Relaxed structures: RbCaF3

In RbCaF3, one Rb atom in 7 was replaced by K or Ra. All runs used one cell of 35 atoms, in which the atoms and the lattice relaxed.

K substituting for Rb in RbCaF3 (Pm-3m), 1 in 7, relaxed in r2SCAN (VASP):
{"group": "R-3", "cell": {"a": 16.667, "c": 7.716}, "sites": [["Ca", "3b", 0, 0, 0.5], ["Ca", "18f", 0.0475, 0.8097, 0.1665], ["F", "9e", 0, 0.5, 0], ["F", "18f", 0.0236, 0.9053, 0.3317], ["F", "18f", 0.0237, 0.4049, 0.3337], ["F", "18f", 0.071, 0.2129, 0.0001], ["K", "3a", 0, 0, 0], ["Rb", "18f", 0.0476, 0.8096, 0.6668]]}

K substituting for Rb in RbCaF3 (Pm-3m), 1 in 7, relaxed in PBEsol (VASP):
{"group": "R-3", "cell": {"a": 16.601, "c": 7.685}, "sites": [["Ca", "3b", 0, 0, 0.5], ["Ca", "18f", 0.0476, 0.8097, 0.1665], ["F", "9e", 0, 0.5, 0], ["F", "18f", 0.0237, 0.9052, 0.3319], ["F", "18f", 0.0238, 0.4049, 0.3335], ["F", "18f", 0.0711, 0.2132, 0], ["K", "3a", 0, 0, 0], ["Rb", "18f", 0.0476, 0.8096, 0.6667]]}

K substituting for Rb in RbCaF3 (Pm-3m), 1 in 7, relaxed in LDA (SIESTA):
{"group": "R-3", "cell": {"a": 16.266, "c": 7.531}, "sites": [["Ca", "3b", 0, 0, 0.5], ["Ca", "18f", 0.0475, 0.8097, 0.1666], ["F", "9e", 0, 0.5, 0], ["F", "18f", 0.0237, 0.9053, 0.3316], ["F", "18f", 0.0238, 0.405, 0.3336], ["F", "18f", 0.071, 0.2128, 0], ["K", "3a", 0, 0, 0], ["Rb", "18f", 0.0475, 0.8096, 0.667]]}

Ra substituting for Rb in RbCaF3 (Pm-3m), 1 in 7, relaxed in r2SCAN (VASP):
{"group": "R-3", "cell": {"a": 16.794, "c": 7.786}, "sites": [["Ca", "3b", 0, 0, 0.5], ["Ca", "18f", 0.0478, 0.8091, 0.1667], ["F", "9e", 0, 0.5, 0], ["F", "18f", 0.0224, 0.9096, 0.3169], ["F", "18f", 0.023, 0.4067, 0.3383], ["F", "18f", 0.0668, 0.2013, 0.0009], ["Ra", "3a", 0, 0, 0], ["Rb", "18f", 0.0475, 0.8086, 0.6669]]}

Ra substituting for Rb in RbCaF3 (Pm-3m), 1 in 7, relaxed in PBEsol (VASP):
{"group": "R-3", "cell": {"a": 16.708, "c": 7.747}, "sites": [["Ca", "3b", 0, 0, 0.5], ["Ca", "18f", 0.0478, 0.8091, 0.1667], ["F", "9e", 0, 0.5, 0], ["F", "18f", 0.0225, 0.9097, 0.3166], ["F", "18f", 0.0234, 0.4064, 0.3366], ["F", "18f", 0.0671, 0.2015, 0.0003], ["Ra", "3a", 0, 0, 0], ["Rb", "18f", 0.0478, 0.8085, 0.6656]]}
